Relaxed structures: Cd3HgS2Se2

In Cd3HgS2Se2, a fraction x of the Cd atoms was replaced by Mg. Every composition used one cell of 8 atoms with 3 of these sites, and the atoms and the lattice relaxed.

Cd3HgS2Se2 (Pmm2), relaxed in HSE06 (our DFT code):
{"group": "Pmm2", "cell": {"a": 4.262, "b": 8.518, "c": 6.019}, "sites": [["Cd", "1b", 0, 0.5, 0.011], ["Cd", "2h", 0.5, 0.2507, 0.488], ["Hg", "1a", 0, 0, 0.0118], ["S", "2g", 0, 0.2513, 0.2515], ["Se", "1c", 0.5, 0, 0.7478], ["Se", "1d", 0.5, 0.5, 0.7506]]}

Cd3HgS2Se2 (Pmm2), relaxed in PBEsol (our DFT code):
{"group": "Pmm2", "cell": {"a": 4.221, "b": 8.438, "c": 5.959}, "sites": [["Cd", "1b", 0, 0.5, 0.0116], ["Cd", "2h", 0.5, 0.2511, 0.4875], ["Hg", "1a", 0, 0, 0.0127], ["S", "2g", 0, 0.2517, 0.2517], ["Se", "1c", 0.5, 0, 0.7464], ["Se", "1d", 0.5, 0.5, 0.7509]]}

Cd3HgS2Se2 (Pmm2), relaxed in r2SCAN (our DFT code):
{"group": "Pmm2", "cell": {"a": 4.258, "b": 8.513, "c": 6.01}, "sites": [["Cd", "1b", 0, 0.5, 0.0109], ["Cd", "2h", 0.5, 0.251, 0.4877], ["Hg", "1a", 0, 0, 0.0126], ["S", "2g", 0, 0.2521, 0.2519], ["Se", "1c", 0.5, 0, 0.7464], ["Se", "1d", 0.5, 0.5, 0.7507]]}

Cd3HgS2Se2 (Pmm2), relaxed in BLYP (VASP):
{"group": "Pmm2", "cell": {"a": 4.391, "b": 8.79, "c": 6.212}, "sites": [["Cd", "1b", 0, 0.5, 0.0112], ["Cd", "2h", 0.5, 0.2522, 0.4884], ["Hg", "1a", 0, 0, 0.0108], ["S", "2g", 0, 0.2533, 0.2531], ["Se", "1c", 0.5, 0, 0.7433], ["Se", "1d", 0.5, 0.5, 0.7518]]}

Cd3HgS2Se2 (Pmm2), relaxed in r2SCAN+D4 (our DFT code):
{"group": "Pmm2", "cell": {"a": 4.243, "b": 8.481, "c": 5.987}, "sites": [["Cd", "1b", 0, 0.5, 0.0109], ["Cd", "2h", 0.5, 0.251, 0.4876], ["Hg", "1a", 0, 0, 0.0129], ["S", "2g", 0, 0.2521, 0.252], ["Se", "1c", 0.5, 0, 0.7464], ["Se", "1d", 0.5, 0.5, 0.7507]]}

Cd3HgS2Se2 (Pmm2), relaxed in mBEEF (VASP):
{"group": "Pmm2", "cell": {"a": 4.276, "b": 8.53, "c": 6.053}, "sites": [["Cd", "1b", 0, 0.5, 0.0127], ["Cd", "2h", 0.5, 0.2512, 0.4877], ["Hg", "1a", 0, 0, 0.0072], ["S", "2g", 0, 0.2504, 0.252], ["Se", "1c", 0.5, 0, 0.7489], ["Se", "1d", 0.5, 0.5, 0.7519]]}

Cd3HgS2Se2 (Pmm2), relaxed in HSEsol+SOC (our DFT code):
{"group": "Pmm2", "cell": {"a": 4.206, "b": 8.402, "c": 5.938}, "sites": [["Cd", "1b", 0, 0.5, 0.011], ["Cd", "2h", 0.5, 0.2502, 0.4877], ["Hg", "1a", 0, 0, 0.0124], ["S", "2g", 0, 0.2507, 0.2508], ["Se", "1c", 0.5, 0, 0.7494], ["Se", "1d", 0.5, 0.5, 0.7501]]}

MgCd2HgS2Se2 (Pm), relaxed in PBEsol (our DFT code):
{"group": "Pm", "cell": {"a": 5.896, "b": 4.201, "c": 8.388, "beta": 90.02}, "sites": [["Cd", "1a", 0.9889, 0, 0.5018], ["Cd", "1b", 0.5092, 0.5, 0.2517], ["Hg", "1a", 0.9869, 0, 0.9967], ["Mg", "1b", 0.518, 0.5, 0.7497], ["S", "1a", 0.7359, 0, 0.7472], ["S", "1a", 0.7497, 0, 0.2512], ["Se", "1b", 0.2537, 0.5, 0.5069], ["Se", "1b", 0.2577, 0.5, 0.9946]]}

MgCd2HgS2Se2 (Pm), relaxed in r2SCAN (our DFT code):
{"group": "Pm", "cell": {"a": 5.942, "b": 4.224, "c": 8.456, "beta": 90.0}, "sites": [["Cd", "1a", 0.9893, 0, 0.5029], ["Cd", "1b", 0.5088, 0.5, 0.2515], ["Hg", "1a", 0.987, 0, 0.9961], ["Mg", "1b", 0.5169, 0.5, 0.7495], ["S", "1a", 0.7327, 0, 0.7472], ["S", "1a", 0.7508, 0, 0.2516], ["Se", "1b", 0.2553, 0.5, 0.5079], ["Se", "1b", 0.2593, 0.5, 0.9933]]}

MgCd2HgS2Se2 (Pm), relaxed in BLYP (VASP):
{"group": "Pm", "cell": {"a": 6.127, "b": 4.336, "c": 8.699, "beta": 90.0}, "sites": [["Cd", "1a", 0.9888, 0, 0.5041], ["Cd", "1b", 0.5082, 0.5, 0.2527], ["Hg", "1a", 0.9889, 0, 0.995], ["Mg", "1b", 0.5167, 0.5, 0.7482], ["S", "1a", 0.7269, 0, 0.7458], ["S", "1a", 0.7506, 0, 0.2528], ["Se", "1b", 0.2557, 0.5, 0.5097], ["Se", "1b", 0.2642, 0.5, 0.9917]]}

MgCd2HgS2Se2 (Pm), relaxed in r2SCAN+D4 (our DFT code):
{"group": "Pm", "cell": {"a": 5.917, "b": 4.209, "c": 8.426, "beta": 90.0}, "sites": [["Cd", "1a", 0.0108, 0, 0.5029], ["Cd", "1b", 0.4913, 0.5, 0.2515], ["Hg", "1a", 0.0132, 0, 0.9959], ["Mg", "1b", 0.4828, 0.5, 0.7496], ["S", "1a", 0.2491, 0, 0.2516], ["S", "1a", 0.2677, 0, 0.7471], ["Se", "1b", 0.7405, 0.5, 0.9932], ["Se", "1b", 0.7446, 0.5, 0.5082]]}

MgCd2HgS2Se2 (Pm), relaxed in mBEEF (VASP):
{"group": "Pm", "cell": {"a": 5.957, "b": 4.235, "c": 8.475, "beta": 90.01}, "sites": [["Cd", "1a", 0.0109, 0, 0.5036], ["Cd", "1b", 0.4912, 0.5, 0.2513], ["Hg", "1a", 0.0087, 0, 0.995], ["Mg", "1b", 0.4841, 0.5, 0.7499], ["S", "1a", 0.2481, 0, 0.2503], ["S", "1a", 0.2702, 0, 0.7484], ["Se", "1b", 0.7428, 0.5, 0.9927], ["Se", "1b", 0.744, 0.5, 0.5088]]}

MgCd2HgS2Se2 (Pm), relaxed in HSEsol+SOC (our DFT code):
{"group": "Pm", "cell": {"a": 5.873, "b": 4.184, "c": 8.353, "beta": 90.02}, "sites": [["Cd", "1a", 0.9892, 0, 0.5022], ["Cd", "1b", 0.5091, 0.5, 0.2508], ["Hg", "1a", 0.9873, 0, 0.9967], ["Mg", "1b", 0.5174, 0.5, 0.7504], ["S", "1a", 0.7363, 0, 0.7485], ["S", "1a", 0.7509, 0, 0.2503], ["Se", "1b", 0.2547, 0.5, 0.507], ["Se", "1b", 0.2551, 0.5, 0.9942]]}

Mg2CdHgS2Se2 (Pmm2), relaxed in PBEsol (our DFT code):
{"group": "Pmm2", "cell": {"a": 4.182, "b": 8.373, "c": 5.81}, "sites": [["Cd", "1b", 0, 0.5, 0.0111], ["Hg", "1a", 0, 0, 0.0141], ["Mg", "2h", 0.5, 0.2507, 0.4856], ["S", "2g", 0, 0.2523, 0.2626], ["Se", "1c", 0.5, 0, 0.7377], ["Se", "1d", 0.5, 0.5, 0.7407]]}

Mg2CdHgS2Se2 (Pmm2), relaxed in mBEEF (VASP):
{"group": "Pmm2", "cell": {"a": 4.193, "b": 8.409, "c": 5.88}, "sites": [["Cd", "1b", 0, 0.5, 0.0101], ["Hg", "1a", 0, 0, 0.01], ["Mg", "2h", 0.5, 0.2505, 0.4867], ["S", "2g", 0, 0.2513, 0.2669], ["Se", "1c", 0.5, 0, 0.7363], ["Se", "1d", 0.5, 0.5, 0.7365]]}

Mg3HgS2Se2 (Pmm2), relaxed in HSE06 (our DFT code):
{"group": "Pmm2", "cell": {"a": 4.158, "b": 8.301, "c": 5.844}, "sites": [["Hg", "1a", 0, 0, 0.0138], ["Mg", "1b", 0, 0.5, 0.0107], ["Mg", "2h", 0.5, 0.2551, 0.4862], ["S", "2g", 0, 0.2591, 0.2582], ["Se", "1c", 0.5, 0, 0.7328], ["Se", "1d", 0.5, 0.5, 0.754]]}

Mg3HgS2Se2 (Pmm2), relaxed in PBEsol (our DFT code):
{"group": "Pmm2", "cell": {"a": 4.15, "b": 8.265, "c": 5.813}, "sites": [["Hg", "1a", 0, 0, 0.015], ["Mg", "1b", 0, 0.5, 0.0097], ["Mg", "2h", 0.5, 0.2543, 0.4856], ["S", "2g", 0, 0.2584, 0.2578], ["Se", "1c", 0.5, 0, 0.7353], ["Se", "1d", 0.5, 0.5, 0.7532]]}

Mg3HgS2Se2 (Pmm2), relaxed in r2SCAN (our DFT code):
{"group": "Pmm2", "cell": {"a": 4.154, "b": 8.304, "c": 5.841}, "sites": [["Hg", "1a", 0, 0, 0.0151], ["Mg", "1b", 0, 0.5, 0.0097], ["Mg", "2h", 0.5, 0.2553, 0.4865], ["S", "2g", 0, 0.2601, 0.2586], ["Se", "1c", 0.5, 0, 0.7311], ["Se", "1d", 0.5, 0.5, 0.7539]]}

Mg3HgS2Se2 (Pmm2), relaxed in BLYP (VASP):
{"group": "Pmm2", "cell": {"a": 4.235, "b": 8.491, "c": 5.979}, "sites": [["Hg", "1a", 0, 0, 0.013], ["Mg", "1b", 0, 0.5, 0.0112], ["Mg", "2h", 0.5, 0.2579, 0.4866], ["S", "2g", 0, 0.2638, 0.2618], ["Se", "1c", 0.5, 0, 0.723], ["Se", "1d", 0.5, 0.5, 0.7561]]}

Mg3HgS2Se2 (Pmm2), relaxed in r2SCAN+D4 (our DFT code):
{"group": "Pmm2", "cell": {"a": 4.14, "b": 8.276, "c": 5.819}, "sites": [["Hg", "1a", 0, 0, 0.0155], ["Mg", "1b", 0, 0.5, 0.0096], ["Mg", "2h", 0.5, 0.2554, 0.4863], ["S", "2g", 0, 0.2603, 0.2588], ["Se", "1c", 0.5, 0, 0.7308], ["Se", "1d", 0.5, 0.5, 0.7539]]}

Mg3HgS2Se2 (Pmm2), relaxed in mBEEF (VASP):
{"group": "Pmm2", "cell": {"a": 4.153, "b": 8.294, "c": 5.835}, "sites": [["Hg", "1a", 0, 0, 0.0102], ["Mg", "1b", 0, 0.5, 0.011], ["Mg", "2h", 0.5, 0.2561, 0.4866], ["S", "2g", 0, 0.2601, 0.2597], ["Se", "1c", 0.5, 0, 0.7312], ["Se", "1d", 0.5, 0.5, 0.755]]}

Mg3HgS2Se2 (Pmm2), relaxed in HSEsol+SOC (our DFT code):
{"group": "Pmm2", "cell": {"a": 4.13, "b": 8.225, "c": 5.787}, "sites": [["Hg", "1a", 0, 0, 0.0144], ["Mg", "1b", 0, 0.5, 0.0098], ["Mg", "2h", 0.5, 0.2537, 0.4858], ["S", "2g", 0, 0.2574, 0.257], ["Se", "1c", 0.5, 0, 0.7373], ["Se", "1d", 0.5, 0.5, 0.7529]]}
